Relaxed structures: GaAlO3

In GaAlO3, every Ga atom was replaced by Sc, Y or In. Each began in the structure of GaAlO3, and the atoms and the lattice relaxed within its symmetry.

InAlO3 (R32), held on the lattice of GaAlO3, relaxed in PBE (VASP):
{"group": "R32", "cell": {"a": 4.941, "c": 13.371}, "sites": [["Al", "6c", 0, 0, 0.1025], ["In", "6c", 0, 0, 0.3945], ["O", "9d", 0, 0.7298, 0], ["O", "9e", 0, 0.3428, 0.5]]}
